Relaxed structures: RhPd

A uniaxial stress strained RhPd along [110]. Positive strain is tensile. Indices refer to the conventional cell of the ordered crystal (P4/mmm). On the cubic axes of the simpler crystal in which Rh and Pd aren't told apart, [110] is of the type <100>. The atoms and the rest of the lattice relaxed, so that the only stress is the imposed one.

RhPd (P4/mmm), -1.2% uniaxial strain along [110], relaxed in PBEsol (VASP):
{"group": "Cmmm", "cell": {"a": 3.793, "b": 3.85, "c": 3.824}, "sites": [["Pd", "2a", 0, 0, 0], ["Rh", "2c", 0, 0.5, 0.5]]}

RhPd (P4/mmm), -2.4% uniaxial strain along [110], relaxed in PBEsol (VASP):
{"group": "Cmmm", "cell": {"a": 3.747, "b": 3.863, "c": 3.848}, "sites": [["Pd", "2a", 0, 0, 0], ["Rh", "2c", 0, 0.5, 0.5]]}

RhPd (P4/mmm), -3.6% uniaxial strain along [110], relaxed in PBEsol (VASP):
{"group": "Cmmm", "cell": {"a": 3.701, "b": 3.877, "c": 3.873}, "sites": [["Pd", "2a", 0, 0, 0], ["Rh", "2c", 0, 0.5, 0.5]]}

RhPd (P4/mmm), -3.6% uniaxial strain along [110], other dimensions held, relaxed in PBEsol (VASP):
{"group": "Cmmm", "cell": {"a": 3.701, "b": 3.839, "c": 3.801}, "sites": [["Pd", "2a", 0, 0, 0], ["Rh", "2c", 0, 0.5, 0.5]]}
